Relaxed structures: Cu2CdSiS4

In Cu2CdSiS4, one Si atom in 4 was replaced by As, Se or Nb. All runs used one cell of 32 atoms, in which the atoms and the lattice relaxed.

As substituting for Si in Cu2CdSiS4 (Pmn21), 1 in 4, spin-polarized, relaxed in HSE06:
32
Lattice="0 -6.5817 -6.3246 0 6.5417 -6.2832 7.6702 0.02 6.3039" pbc="T T T"
Cd 0 -2.342 -9.476
Cu 1.94 1.091 -9.417
S 2.106 -1.128 -8.629
S 0 1.934 -8.419
As 0 -4.446 -6.284
Cu 5.732 -1.196 -6.294
Cu 1.906 -1.128 -6.298
Si 0 2.091 -6.279
Cd 3.853 2.274 -6.266
S 0 4.157 -5.708
S 0 -2.171 -5.584
S 1.725 1.078 -5.513
S 1.802 -5.609 -5.432
S 5.868 0.953 -5.412
S 3.814 -1.974 -5.247
Cu 1.964 1.129 -3.204
Cd 0 -2.237 -3.064
Si 3.841 -2.119 -3.107
Cu 5.731 1.111 -3.113
Si 3.829 4.443 -3.086
S 3.837 -4.183 -2.531
S 3.833 2.378 -2.51
S 2.16 -1.062 -2.313
S 5.564 -1.107 -2.325
S 0 1.864 -2.298
S 5.511 5.499 -2.292
Cu 1.938 -1.176 0.009
Cu 5.764 -1.108 0.006
Cd 3.818 2.294 0.037
S 5.945 1.098 0.791
S 3.856 -1.954 1.057
Cu 5.707 1.149 3.1

As substituting for Si in Cu2CdSiS4 (Pmn21), 1 in 4, spin-polarized, relaxed in PBEsol (doubtful):
32
Lattice="0 -6.462 -6.2418 0 6.4345 -6.2133 7.5713 0.0137 6.2276" pbc="T T T"
Cd 0 -2.286 -9.367
Cu 1.916 1.069 -9.302
S 2.063 -1.069 -8.489
S 0 1.876 -8.352
As 0 -4.351 -6.204
Cu 5.658 -1.163 -6.215
Cu 1.885 -1.1 -6.222
Si 0 2.062 -6.201
Cd 3.828 2.231 -6.206
S 0 4.149 -5.657
S 0 -2.059 -5.526
S 1.732 1.04 -5.424
S 1.803 -5.55 -5.317
S 5.768 0.899 -5.303
S 3.762 -1.91 -5.217
Cu 1.937 1.113 -3.173
Si 3.788 -2.08 -3.066
Cu 5.655 1.082 -3.074
Si 3.783 4.369 -3.052
Cd 0 -2.196 -3.035
S 3.786 -4.165 -2.513
S 3.785 2.283 -2.499
S 5.509 -1.055 -2.261
S 2.112 -1.006 -2.254
S 0 1.812 -2.328
S 5.459 5.442 -2.24
Cu 1.913 -1.15 0.012
Cu 5.687 -1.087 0.005
Cd 3.743 2.245 0.022
S 5.84 1.054 0.803
S 3.809 -1.896 1.01
Cu 5.634 1.126 3.055

As substituting for Si in Cu2CdSiS4 (Pmn21), 1 in 4, spin-polarized, relaxed in r2SCAN:
32
Lattice="0 -6.5257 -6.3 0 6.4838 -6.2565 7.6339 0.0209 6.2783" pbc="T T T"
Cd 0 -2.325 -9.445
Cu 1.928 1.063 -9.38
S 2.091 -1.109 -8.567
S 0 1.891 -8.4
As 0 -4.399 -6.262
Cu 5.698 -1.177 -6.263
Cu 1.896 -1.108 -6.266
Si 0 2.072 -6.257
Cd 3.865 2.243 -6.252
S 0 4.151 -5.704
S 0 -2.09 -5.564
S 1.732 1.063 -5.482
S 1.795 -5.594 -5.375
S 5.839 0.911 -5.354
S 3.793 -1.94 -5.238
Cu 1.949 1.118 -3.206
Cd 0 -2.207 -3.054
Si 3.822 -2.1 -3.093
Cu 5.706 1.084 -3.102
Si 3.812 4.404 -3.071
S 3.817 -4.18 -2.54
S 3.817 2.325 -2.519
S 5.543 -1.088 -2.288
S 2.15 -1.034 -2.28
S 0 1.814 -2.334
S 5.484 5.47 -2.259
Cu 1.936 -1.156 0.015
Cu 5.738 -1.087 0.012
Cd 3.769 2.264 0.026
S 5.902 1.084 0.796
S 3.841 -1.919 1.04
Cu 5.685 1.139 3.072

Se substituting for Si in Cu2CdSiS4 (Pmn21), 1 in 4, relaxed in HSE06:
32
Lattice="0 -6.6062 -6.3631 0 6.5412 -6.2954 7.6609 0.0325 6.3292" pbc="T T T"
Cd 0 -2.406 -9.537
Cu 1.934 1.061 -9.434
S 2.088 -1.165 -8.665
S 0 1.938 -8.451
Se 0 -4.442 -6.307
Cu 5.712 -1.203 -6.314
Cu 1.904 -1.137 -6.328
Si 0 2.089 -6.31
Cd 3.865 2.278 -6.294
S 0 4.157 -5.737
S 0 -2.114 -5.553
S 1.735 1.078 -5.562
S 1.808 -5.654 -5.425
S 5.853 0.919 -5.391
S 3.804 -1.99 -5.26
Cu 1.969 1.112 -3.255
Cd 0 -2.213 -3.052
Si 3.843 -2.133 -3.116
Cu 5.727 1.093 -3.105
Si 3.818 4.441 -3.083
S 3.838 -4.201 -2.547
S 3.823 2.373 -2.513
S 0 1.823 -2.399
S 2.177 -1.062 -2.313
S 5.573 -1.132 -2.335
S 5.483 5.511 -2.279
Cu 1.949 -1.171 0.015
Cu 5.757 -1.104 0.001
Cd 3.796 2.311 0.036
S 5.925 1.11 0.767
S 3.857 -1.957 1.069
Cu 5.692 1.145 3.074

Se substituting for Si in Cu2CdSiS4 (Pmn21), 1 in 4, relaxed in PBEsol:
32
Lattice="0 -6.4862 -6.2481 0 6.4664 -6.2276 7.5649 0.0099 6.2378" pbc="T T T"
Cd 0 -2.266 -9.407
Cu 1.925 1.065 -9.3
S 2.063 -1.074 -8.495
S 0 1.888 -8.37
Se 0 -4.319 -6.203
Cu 5.638 -1.166 -6.228
Cu 1.904 -1.076 -6.226
Si 0 2.079 -6.215
Cd 3.848 2.228 -6.215
S 0 4.171 -5.69
S 0 -2.004 -5.538
S 1.733 1.06 -5.441
S 1.844 -5.619 -5.28
S 5.72 0.857 -5.27
S 3.753 -1.938 -5.224
Cu 1.93 1.109 -3.186
Si 3.784 -2.09 -3.068
Cu 5.64 1.075 -3.062
Si 3.781 4.386 -3.058
Cd 0 -2.215 -3.049
S 3.791 -4.176 -2.508
S 3.774 2.3 -2.498
S 0 1.861 -2.393
S 5.502 -1.065 -2.257
S 2.107 -1.011 -2.264
S 5.458 5.466 -2.253
Cu 1.927 -1.156 0.01
Cu 5.66 -1.066 0.012
Cd 3.717 2.238 0.023
S 5.831 1.07 0.797
S 3.812 -1.928 1.014
Cu 5.634 1.119 3.052

Se substituting for Si in Cu2CdSiS4 (Pmn21), 1 in 4, relaxed in r2SCAN:
32
Lattice="0 -6.5432 -6.297 0 6.5259 -6.2789 7.6324 0.0087 6.288" pbc="T T T"
Cd 0 -2.282 -9.485
Cu 1.941 1.07 -9.385
S 2.097 -1.1 -8.569
S 0 1.91 -8.423
Se 0 -4.336 -6.252
Cu 5.677 -1.171 -6.269
Cu 1.918 -1.081 -6.27
Si 0 2.096 -6.274
Cd 3.887 2.24 -6.263
S 0 4.181 -5.746
S 0 -2.022 -5.578
S 1.733 1.089 -5.499
S 1.854 -5.668 -5.325
S 5.778 0.866 -5.316
S 3.782 -1.968 -5.241
Cu 1.937 1.127 -3.219
Cd 0 -2.228 -3.062
Si 3.818 -2.108 -3.091
Cu 5.691 1.078 -3.097
Si 3.815 4.427 -3.082
S 3.824 -4.186 -2.528
S 3.808 2.348 -2.519
S 0 1.881 -2.409
S 5.535 -1.091 -2.281
S 2.144 -1.033 -2.289
S 5.488 5.502 -2.28
Cu 1.956 -1.162 0.018
Cu 5.715 -1.072 0.018
Cd 3.745 2.249 0.025
S 5.899 1.097 0.789
S 3.85 -1.959 1.047
Cu 5.696 1.135 3.069

Nb substituting for Si in Cu2CdSiS4 (Pmn21), 1 in 4, spin-polarized, relaxed in HSE06:
32
Lattice="0 -6.5418 -6.3093 0 6.5398 -6.3073 7.7163 0.001 6.3083" pbc="T T T"
Cd 0 -2.294 -9.49
Cu 1.974 1.115 -9.405
S 2.121 -1.101 -8.631
S 0 1.957 -8.447
Cu 5.747 -1.173 -6.283
Cu 1.903 -1.116 -6.305
Si 0 2.11 -6.305
Cd 3.81 2.291 -6.292
Nb 0 -4.503 -6.24
S 0 4.184 -5.741
S 0 -2.25 -5.595
S 1.707 1.088 -5.524
S 1.914 -5.545 -5.418
S 5.802 0.996 -5.417
S 3.817 -1.944 -5.243
Cu 1.969 1.134 -3.215
Cd 0 -2.194 -3.064
Si 3.861 -2.095 -3.105
Cu 5.743 1.116 -3.097
Si 3.855 4.446 -3.104
S 3.87 -4.159 -2.529
S 3.846 2.382 -2.528
S 5.595 -1.1 -2.323
S 2.175 -1.043 -2.303
S 0 1.895 -2.27
S 5.541 5.498 -2.302
Cu 1.969 -1.172 0.026
Cu 5.813 -1.115 0.003
Cd 3.906 2.292 0.016
S 6.009 1.089 0.784
S 3.899 -1.943 1.065
Cu 5.748 1.135 3.093

Nb substituting for Si in Cu2CdSiS4 (Pmn21), 1 in 4, spin-polarized, relaxed in PBEsol:
32
Lattice="0 -6.4146 -6.2258 0 6.4176 -6.2289 7.6139 -0.0015 6.2273" pbc="T T T"
Cd 0 -2.249 -9.383
Cu 1.948 1.092 -9.282
S 2.071 -1.049 -8.487
S 0 1.893 -8.379
Nb 0 -4.415 -6.157
Cu 1.88 -1.087 -6.224
Cu 5.669 -1.141 -6.202
Si 0 2.073 -6.227
Cd 3.777 2.235 -6.222
S 0 4.166 -5.689
S 0 -2.157 -5.554
S 1.704 1.043 -5.423
S 1.885 -5.468 -5.307
S 5.728 0.948 -5.309
S 3.765 -1.878 -5.213
Cu 1.936 1.117 -3.174
Si 3.809 -2.051 -3.062
Cu 5.666 1.091 -3.054
Si 3.805 4.365 -3.064
Cd 0 -2.143 -3.046
S 3.82 -4.136 -2.511
S 3.794 2.28 -2.513
S 5.543 -1.051 -2.26
S 0 1.828 -2.262
S 2.128 -0.985 -2.243
S 5.486 5.431 -2.245
Cu 1.945 -1.143 0.025
Cu 5.734 -1.089 0.004
Cd 3.837 2.234 0.006
S 5.91 1.041 0.805
S 3.849 -1.879 1.015
Cu 5.678 1.115 3.053

Nb substituting for Si in Cu2CdSiS4 (Pmn21), 1 in 4, spin-polarized, relaxed in r2SCAN:
32
Lattice="0 -6.4748 -6.2776 0 6.4731 -6.2758 7.685 0.0008 6.2767" pbc="T T T"
Cd 0 -2.264 -9.452
Cu 1.966 1.099 -9.364
S 2.108 -1.074 -8.563
S 0 1.912 -8.424
Cu 1.895 -1.102 -6.272
Si 0 2.085 -6.278
Cd 3.806 2.251 -6.269
Nb 0 -4.45 -6.213
Cu 5.718 -1.154 -6.246
S 0 4.172 -5.734
S 0 -2.182 -5.584
S 1.705 1.063 -5.478
S 1.903 -5.51 -5.364
S 5.782 0.964 -5.363
S 3.799 -1.906 -5.231
Cu 1.953 1.123 -3.202
Cd 0 -2.157 -3.056
Si 3.846 -2.07 -3.087
Cu 5.719 1.1 -3.087
Si 3.839 4.403 -3.087
S 3.855 -4.148 -2.534
S 3.83 2.325 -2.533
S 5.577 -1.074 -2.287
S 2.166 -1.013 -2.268
S 0 1.849 -2.281
S 5.519 5.461 -2.267
Cu 1.967 -1.153 0.031
Cu 5.79 -1.102 0.005
Cd 3.879 2.252 0.008
S 5.98 1.064 0.799
S 3.886 -1.905 1.046
Cu 5.732 1.124 3.074
